Crystal record: TaMoC2 (Pmm2)

This crystal was derived from WMoC2 (Pmm2) by replacing W by Ta.

Structure relaxed by PBEsol in the program VASP. Relaxed separately: the machine-learned potential SevenNet-l3i5.

Computing times, on virtual CPUs of a shared server
Method | k-points | One run
PBEsol (VASP) | 12×12×7 | not given
r2SCAN (GPAW) | 12×12×7 | 3.2 min on 4 CPUs
SevenNet-l3i5 | n/a | under 1 s on 1 CPU
One run is the wall time to compute the 4-atom cell from scratch, at fixed geometry with those k-points, plus any analysis of its bands, orbitals and charges, which differs between methods.

The density of states is a broadened average over interpolated bands, and can be 20% or more from the value at the Fermi level itself. The formation energy's elemental references include diamond-cubic C. The Fermi velocity is from interpolated bands, which at times puts it 10 to 20% too low.

The crystal is orthorhombic, Pmm2 (No. 25), with a = 2.840 Å, b = 2.961 Å, c = 5.111 Å. Its sites are C 1a (0, 0, 0.993), 1b (0, 1/2, 0.508); Mo 1d (1/2, 1/2, 0.832); Ta 1c (1/2, 0, 0.334).

Formation energy (eV/atom): PBEsol gives −0.223, SevenNet-l3i5 gives −0.173
Volume per atom (Å³): PBEsol gives 10.74, SevenNet-l3i5 gives 10.93
Bulk modulus (GPa): SevenNet-l3i5 gives 233
Density of states at E_F (states/eV per atom): PBEsol gives 0.62
Mean Fermi velocity (10⁵ m/s): PBEsol gives 3.7

It has no band gap in PBEsol, and the states at the Fermi level are mainly Mo d and Ta d.

At 0 K, SevenNet-l3i5 finds no imaginary vibration in a supercell of 32 atoms.